Crystal record: Sn3Zn2O5 (I4/mmm)

Sn3Zn2O5 was modelled from Mg3Zn2O5 (I4/mmm; itself made from MgO by substitution) by replacing Mg by Sn.

How was it computed?
PBEsol: plane-wave DFT (our DFT code), gave the structure
MACE-MPA-0: machine-learned potential, relaxed for itself

Computing times, on virtual CPUs of a shared Intel Xeon (Granite Rapids) server
Method | k-points | One run
PBEsol (our DFT code) | 10×10×10 | 2.4 min on 1 CPU
MACE-MPA-0 | n/a | under 1 s on 1 CPU
One run is the wall time to compute the 10-atom cell from scratch, at fixed geometry with those k-points, plus any analysis of its bands, orbitals and charges, which differs between methods.

An atom moved by 1.4 Å as the cell relaxed, so its bonds may not be those that it was built with. A machine-learned potential finds that this structure, once disturbed, distorts and gains at least 199 meV per atom.

Where are the atoms?
The crystal is tetragonal (I4/mmm). Its primitive cell in JSON:
{"lattice_angstrom": [[3.3168, 0.0, 0.0], [0.0, 3.3168, 0.0], [-1.6584, -1.6584, 13.94]], "species": ["O", "O", "O", "O", "O", "Sn", "Sn", "Sn", "Zn", "Zn"], "fractional": [[0.6496, 0.6496, 0.2992], [0.0, 0.0, 0.0], [0.3504, 0.3504, 0.7008], [0.7873, 0.7873, 0.5747], [0.2127, 0.2127, 0.4253], [0.1323, 0.1323, 0.2646], [0.5, 0.5, 0.0], [0.8677, 0.8677, 0.7354], [0.7179, 0.7179, 0.4358], [0.2821, 0.2821, 0.5642]]}

What does the calculation predict?
Formation energy (eV/atom): PBEsol gives −1.078, MACE-MPA-0 gives −1.170
Volume per atom (Å³): PBEsol gives 15.34, MACE-MPA-0 gives 16.44
Highest TO phonon at Γ (cm⁻¹): PBEsol gives 558, MACE-MPA-0 gives 529

It has no band gap in PBEsol. mBJ in the program VASP has no result, as it failed a test of convergence.

What is known of its stability?
At 0 K, PBEsol finds it unstable, with imaginary vibration at the zone centre (down to 367i cm⁻¹).